Computed properties of CdSiAsCl (P3m1)

This crystal was derived from HgSiPCl (P3m1; itself made from GaSe by substitution) by replacing Hg by Cd, then replacing P by As.

How was it computed?
VASP relaxed the cell in rev-vdW-DF2, with PBE PAW potentials (Si, Cl, As, Cd), a 450 eV cutoff, Gaussian smearing of 0.1 eV. That geometry also served for r2SCAN+rVV10 (VASP).

Computing times, on virtual CPUs of a shared server
Method | k-points | One run
rev-vdW-DF2 (VASP) | 10×10×3 | 2.1 min on 2 CPUs
r2SCAN+rVV10 (VASP) | 10×10×3 | 6.1 min on 2 CPUs
One run is the wall time to compute the 8-atom cell from scratch, at fixed geometry with those k-points, plus any analysis of its bands, orbitals and charges, which differs between methods.

A machine-learned potential finds that this structure, once disturbed, distorts and gains at least 184 meV per atom. The density of states is a broadened average over interpolated bands, and can be 20% or more from the value at the Fermi level itself. The orbitals' densities at the program's own Fermi level add up to more than the rev-vdW-DF2 density of states. Two such values in three are over 10% too low, and some by half.

Where are the atoms?
data_CdSiAsCl
_symmetry_space_group_name_H-M 'P3m1'
_symmetry_Int_Tables_number 156
_cell_length_a 4.162
_cell_length_b 4.162
_cell_length_c 13.654
_cell_angle_alpha 90
_cell_angle_beta 90
_cell_angle_gamma 120
loop_
_atom_site_label
_atom_site_fract_x
_atom_site_fract_y
_atom_site_fract_z
Si1 0.3333 0.6667 0.1193
Si2 0.3333 0.6667 0.3064
As1 0.6667 0.3333 0.3784
As2 0.3333 0.6667 0.9521
Cl1 0.3333 0.6667 0.5684
Cl2 0.6667 0.3333 0.1338
Cd1 0.6667 0.3333 0.6718
Cd2 0.6667 0.3333 0.8697

What does the calculation predict?
Property | Method and value
Formation energy (eV/atom) | rev-vdW-DF2 gives −0.009
Volume per atom (Å³) | rev-vdW-DF2 gives 25.61
Density of states at E_F (states/eV per atom) | rev-vdW-DF2 gives 0.24, r2SCAN+rVV10 gives 0.17

It has no band gap in rev-vdW-DF2.